Relaxed structures: GaAl3P2As2

One point defect at a time was put into GaAl3P2As2: Al vacancy (next to 1 As and 3 P); Al-on-P antisite (next to 4 Al); As-on-P antisite (next to 4 Al). The perfect cell has 32 atoms. Its lattice was held, and the atoms relaxed.

GaAl3P2As2 (P3m1), relaxed in r2SCAN (our DFT code):
{"group": "P3m1", "cell": {"a": 3.931, "c": 12.939}, "sites": [["Al", "1a", 0, 0, 0.2501], ["Al", "1a", 0, 0, 0.7503], ["Al", "1c", "2/3", "1/3", 0.4935], ["As", "1a", 0, 0, 0.9406], ["As", "1c", "2/3", "1/3", 0.6839], ["Ga", "1c", "2/3", "1/3", 0.0079], ["P", "1a", 0, 0, 0.4345], ["P", "1c", "2/3", "1/3", 0.1913]]}

GaAl3P2As2 (P3m1), relaxed in vdW-DF3-opt1 (Quantum ESPRESSO):
{"group": "P3m1", "cell": {"a": 3.933, "c": 12.956}, "sites": [["Al", "1b", "1/3", "2/3", 0.507], ["Al", "1c", "2/3", "1/3", 0.2497], ["Al", "1c", "2/3", "1/3", 0.7498], ["As", "1b", "1/3", "2/3", 0.3165], ["As", "1c", "2/3", "1/3", 0.0594], ["Ga", "1b", "1/3", "2/3", 0.9916], ["P", "1b", "1/3", "2/3", 0.8082], ["P", "1c", "2/3", "1/3", 0.5657]]}

GaAl3P2As2 (P3m1), relaxed in r2SCAN+D4 (our DFT code):
{"group": "P3m1", "cell": {"a": 3.918, "c": 12.897}, "sites": [["Al", "1a", 0, 0, 0.2501], ["Al", "1a", 0, 0, 0.7503], ["Al", "1c", "2/3", "1/3", 0.4934], ["As", "1a", 0, 0, 0.9406], ["As", "1c", "2/3", "1/3", 0.6838], ["Ga", "1c", "2/3", "1/3", 0.0079], ["P", "1a", 0, 0, 0.4345], ["P", "1c", "2/3", "1/3", 0.1913]]}

A neutral Al vacancy (next to 1 As and 3 P) in GaAl3P2As2 (P3m1), 32-atom cell, spin-polarized, relaxed in r2SCAN (our DFT code):
{"group": "P3m1", "cell": {"a": 7.862, "c": 12.939}, "sites": [["Al", "1c", "2/3", "1/3", 0.2503], ["Al", "1c", "2/3", "1/3", 0.7497], ["Al", "3d", 0.1586, 0.3173, 0.7472], ["Al", "3d", 0.1687, 0.3374, 0.2523], ["Al", "3d", 0.5019, 0.0037, 0.4982], ["As", "1a", 0, 0, 0.6611], ["As", "1c", "2/3", "1/3", 0.9396], ["As", "3d", 0.0021, 0.5011, 0.6875], ["As", "3d", 0.1652, 0.3303, 0.9392], ["Ga", "1a", 0, 0, 0.0138], ["Ga", "3d", 0.0002, 0.5001, 0.0077], ["P", "1a", 0, 0, 0.1967], ["P", "1c", "2/3", "1/3", 0.4349], ["P", "3d", 0.1781, 0.3562, 0.4341], ["P", "3d", 0.5003, 0.0006, 0.1902]]}

A neutral Al vacancy (next to 1 As and 3 P) in GaAl3P2As2 (P3m1), 32-atom cell, spin-polarized, relaxed in PBEsol (our DFT code) (doubtful):
{"group": "P3m1", "cell": {"a": 7.853, "c": 12.913}, "sites": [["Al", "1c", "2/3", "1/3", 0.2506], ["Al", "1c", "2/3", "1/3", 0.7493], ["Al", "3d", 0.158, 0.316, 0.7456], ["Al", "3d", 0.1679, 0.3359, 0.2549], ["Al", "3d", 0.5004, 0.0009, 0.4956], ["As", "1a", 0, 0, 0.6533], ["As", "1c", "2/3", "1/3", 0.9403], ["As", "3d", 0.0023, 0.5011, 0.6863], ["As", "3d", 0.1647, 0.3295, 0.9388], ["Ga", "1a", 0, 0, 0.0143], ["Ga", "3d", 0.0007, 0.5003, 0.0084], ["P", "1a", 0, 0, 0.1964], ["P", "1c", "2/3", "1/3", 0.435], ["P", "3d", 0.0004, 0.5002, 0.1913], ["P", "3d", 0.1689, 0.3378, 0.4376]]}

A neutral Al vacancy (next to 1 As and 3 P) in GaAl3P2As2 (P3m1), 32-atom cell, spin-polarized, relaxed in r2SCAN+D4 (our DFT code):
{"group": "P3m1", "cell": {"a": 7.836, "c": 12.897}, "sites": [["Al", "1c", "2/3", "1/3", 0.2502], ["Al", "1c", "2/3", "1/3", 0.7499], ["Al", "3d", 0.1586, 0.3172, 0.7467], ["Al", "3d", 0.1684, 0.3369, 0.2528], ["Al", "3d", 0.5017, 0.0035, 0.4979], ["As", "1a", 0, 0, 0.6596], ["As", "1c", "2/3", "1/3", 0.9398], ["As", "3d", 0.002, 0.501, 0.6874], ["As", "3d", 0.165, 0.3301, 0.9389], ["Ga", "1a", 0, 0, 0.0138], ["Ga", "3d", 0.0005, 0.5002, 0.0077], ["P", "1a", 0, 0, 0.1965], ["P", "1c", "2/3", "1/3", 0.4348], ["P", "3d", 0.1763, 0.3527, 0.435], ["P", "3d", 0.5001, 0.0003, 0.1903]]}

A neutral Al-on-P antisite (next to 4 Al) in GaAl3P2As2 (P3m1), 32-atom cell, relaxed in r2SCAN (our DFT code):
{"group": "P3m1", "cell": {"a": 7.862, "c": 12.939}, "sites": [["Al", "1a", 0, 0, 0.2361], ["Al", "1a", 0, 0, 0.4282], ["Al", "1a", 0, 0, 0.7499], ["Al", "1b", "1/3", "2/3", 0.4933], ["Al", "3d", 0.0038, 0.5019, 0.7532], ["Al", "3d", 0.3517, 0.1759, 0.5017], ["Al", "3d", 0.5012, 0.0025, 0.2482], ["As", "1a", 0, 0, 0.9398], ["As", "1b", "1/3", "2/3", 0.6825], ["As", "3d", 0.0041, 0.502, 0.9408], ["As", "3d", 0.3377, 0.1688, 0.689], ["Ga", "1b", "1/3", "2/3", 0.0115], ["Ga", "3d", 0.336, 0.168, 0.0048], ["P", "1b", "1/3", "2/3", 0.1941], ["P", "3d", 0.0007, 0.5004, 0.4333], ["P", "3d", 0.3372, 0.1686, 0.1864]]}

A neutral Al-on-P antisite (next to 4 Al) in GaAl3P2As2 (P3m1), 32-atom cell, relaxed in PBEsol (our DFT code):
{"group": "P3m1", "cell": {"a": 7.853, "c": 12.913}, "sites": [["Al", "1a", 0, 0, 0.2356], ["Al", "1a", 0, 0, 0.4283], ["Al", "1a", 0, 0, 0.7497], ["Al", "1b", "1/3", "2/3", 0.4922], ["Al", "3d", 0.0046, 0.5023, 0.7534], ["Al", "3d", 0.3518, 0.1759, 0.5014], ["Al", "3d", 0.5014, 0.0028, 0.2482], ["As", "1a", 0, 0, 0.9401], ["As", "1b", "1/3", "2/3", 0.6816], ["As", "3d", 0.0048, 0.5024, 0.9413], ["As", "3d", 0.3382, 0.1691, 0.689], ["Ga", "1b", "1/3", "2/3", 0.0127], ["Ga", "3d", 0.3362, 0.1681, 0.0048], ["P", "1b", "1/3", "2/3", 0.195], ["P", "3d", 0.0006, 0.5003, 0.4331], ["P", "3d", 0.3372, 0.1686, 0.1864]]}

A neutral Al-on-P antisite (next to 4 Al) in GaAl3P2As2 (P3m1), 32-atom cell, relaxed in r2SCAN+D4 (our DFT code):
{"group": "P3m1", "cell": {"a": 7.836, "c": 12.897}, "sites": [["Al", "1b", "1/3", "2/3", 0.236], ["Al", "1b", "1/3", "2/3", 0.4282], ["Al", "1b", "1/3", "2/3", 0.75], ["Al", "1c", "2/3", "1/3", 0.4932], ["Al", "3d", 0.1575, 0.315, 0.5017], ["Al", "3d", 0.3308, 0.1654, 0.2482], ["Al", "3d", 0.3373, 0.1686, 0.7532], ["As", "1b", "1/3", "2/3", 0.9398], ["As", "1c", "2/3", "1/3", 0.6824], ["As", "3d", 0.1645, 0.329, 0.6891], ["As", "3d", 0.3375, 0.1688, 0.9408], ["Ga", "1c", "2/3", "1/3", 0.0117], ["Ga", "3d", 0.1653, 0.3306, 0.0048], ["P", "1c", "2/3", "1/3", 0.1942], ["P", "3d", 0.1647, 0.3294, 0.1864], ["P", "3d", 0.3341, 0.167, 0.4333]]}

A neutral As-on-P antisite (next to 4 Al) in GaAl3P2As2 (P3m1), 32-atom cell, relaxed in r2SCAN (our DFT code):
{"group": "P3m1", "cell": {"a": 7.862, "c": 12.939}, "sites": [["Al", "1a", 0, 0, 0.2454], ["Al", "1a", 0, 0, 0.7499], ["Al", "1b", "1/3", "2/3", 0.4937], ["Al", "3d", 0.0005, 0.5003, 0.7509], ["Al", "3d", 0.3395, 0.1698, 0.4951], ["Al", "3d", 0.5002, 0.0004, 0.25], ["As", "1a", 0, 0, 0.4342], ["As", "1a", 0, 0, 0.9402], ["As", "1b", "1/3", "2/3", 0.6839], ["As", "3d", 0.0008, 0.5004, 0.9406], ["As", "3d", 0.3343, 0.1672, 0.685], ["Ga", "1b", "1/3", "2/3", 0.0087], ["Ga", "3d", 0.3339, 0.167, 0.0071], ["P", "1b", "1/3", "2/3", 0.192], ["P", "3d", 0, 0.5, 0.4345], ["P", "3d", 0.3345, 0.1672, 0.1901]]}

A neutral As-on-P antisite (next to 4 Al) in GaAl3P2As2 (P3m1), 32-atom cell, relaxed in PBEsol (our DFT code):
{"group": "P3m1", "cell": {"a": 7.853, "c": 12.913}, "sites": [["Al", "1b", "1/3", "2/3", 0.2449], ["Al", "1b", "1/3", "2/3", 0.7499], ["Al", "1c", "2/3", "1/3", 0.4932], ["Al", "3d", 0.1634, 0.3268, 0.4948], ["Al", "3d", 0.3329, 0.1664, 0.2499], ["Al", "3d", 0.334, 0.167, 0.7511], ["As", "1b", "1/3", "2/3", 0.4341], ["As", "1b", "1/3", "2/3", 0.9406], ["As", "1c", "2/3", "1/3", 0.6835], ["As", "3d", 0.1661, 0.3322, 0.6848], ["As", "3d", 0.3343, 0.1671, 0.941], ["Ga", "1c", "2/3", "1/3", 0.0092], ["Ga", "3d", 0.1664, 0.3327, 0.0073], ["P", "1c", "2/3", "1/3", 0.1923], ["P", "3d", 0.166, 0.3321, 0.1902], ["P", "3d", 0.3334, 0.1667, 0.4343]]}

A neutral As-on-P antisite (next to 4 Al) in GaAl3P2As2 (P3m1), 32-atom cell, relaxed in vdW-DF3-opt1 (Quantum ESPRESSO):
{"group": "P3m1", "cell": {"a": 7.867, "c": 12.956}, "sites": [["Al", "1a", 0, 0, 0.245], ["Al", "1a", 0, 0, 0.7498], ["Al", "1b", "1/3", "2/3", 0.4931], ["Al", "3d", 0.0007, 0.5003, 0.751], ["Al", "3d", 0.34, 0.17, 0.4948], ["Al", "3d", 0.5003, 0.0005, 0.2501], ["As", "1a", 0, 0, 0.4339], ["As", "1a", 0, 0, 0.9403], ["As", "1b", "1/3", "2/3", 0.6833], ["As", "3d", 0.0011, 0.5005, 0.9407], ["As", "3d", 0.3345, 0.1672, 0.6847], ["Ga", "1b", "1/3", "2/3", 0.0096], ["Ga", "3d", 0.3341, 0.167, 0.0075], ["P", "1b", "1/3", "2/3", 0.1927], ["P", "3d", 0, 0.5, 0.4342], ["P", "3d", 0.3346, 0.1673, 0.1904]]}

A neutral As-on-P antisite (next to 4 Al) in GaAl3P2As2 (P3m1), 32-atom cell, relaxed in r2SCAN+D4 (our DFT code):
{"group": "P3m1", "cell": {"a": 7.836, "c": 12.897}, "sites": [["Al", "1a", 0, 0, 0.2453], ["Al", "1a", 0, 0, 0.7499], ["Al", "1b", "1/3", "2/3", 0.4937], ["Al", "3d", 0.0006, 0.5003, 0.751], ["Al", "3d", 0.3396, 0.1698, 0.4951], ["Al", "3d", 0.5002, 0.0004, 0.25], ["As", "1a", 0, 0, 0.4342], ["As", "1a", 0, 0, 0.9402], ["As", "1b", "1/3", "2/3", 0.6838], ["As", "3d", 0.0008, 0.5004, 0.9406], ["As", "3d", 0.3343, 0.1672, 0.685], ["Ga", "1b", "1/3", "2/3", 0.0087], ["Ga", "3d", 0.3339, 0.167, 0.0071], ["P", "1b", "1/3", "2/3", 0.192], ["P", "3d", 0, 0.5, 0.4345], ["P", "3d", 0.3345, 0.1672, 0.1901]]}
